Relaxed structures: NbPtSe4

In NbPtSe4, every Se atom was replaced by S or Te. Each began in the structure of NbPtSe4, and the atoms and the lattice relaxed within its symmetry.

NbPtSe4 (P2/m), unstable to distortion according to a learned potential, relaxed in r2SCAN+D3(BJ) (VASP):
{"group": "P2/m", "cell": {"a": 5.901, "b": 3.641, "c": 6.265, "beta": 90.53}, "sites": [["Nb", "1f", 0, 0.5, 0.5], ["Pt", "1a", 0, 0, 0], ["Se", "2m", 0.2587, 0, 0.6758], ["Se", "2n", 0.2448, 0.5, 0.1623]]}

NbPtTe4 (P2/m), unstable to distortion according to a learned potential, relaxed in r2SCAN+D3(BJ) (VASP):
{"group": "P2/m", "cell": {"a": 6.019, "b": 3.878, "c": 6.95, "beta": 90.5}, "sites": [["Nb", "1f", 0, 0.5, 0.5], ["Pt", "1a", 0, 0, 0], ["Te", "2m", 0.2674, 0, 0.3244], ["Te", "2n", 0.2467, 0.5, 0.8386]]}

NbPtS4 (P2/m), held on the lattice of NbPtSe4, relaxed in r2SCAN+D3(BJ) (VASP):
{"group": "P2/m", "cell": {"a": 5.901, "b": 3.641, "c": 6.265, "beta": 90.55}, "sites": [["Nb", "1f", 0, 0.5, 0.5], ["Pt", "1a", 0, 0, 0], ["S", "2m", 0.2275, 0, 0.6771], ["S", "2n", 0.2157, 0.5, 0.163]]}

NbPtS4 (P2/m), held on the lattice of NbPtSe4, relaxed in PBE+D3(BJ) (VASP):
{"group": "P2/m", "cell": {"a": 5.657, "b": 3.626, "c": 6.244, "beta": 90.8}, "sites": [["Nb", "1f", 0, 0.5, 0.5], ["Pt", "1a", 0, 0, 0], ["S", "2m", 0.2401, 0, 0.6774], ["S", "2n", 0.2269, 0.5, 0.1637]]}
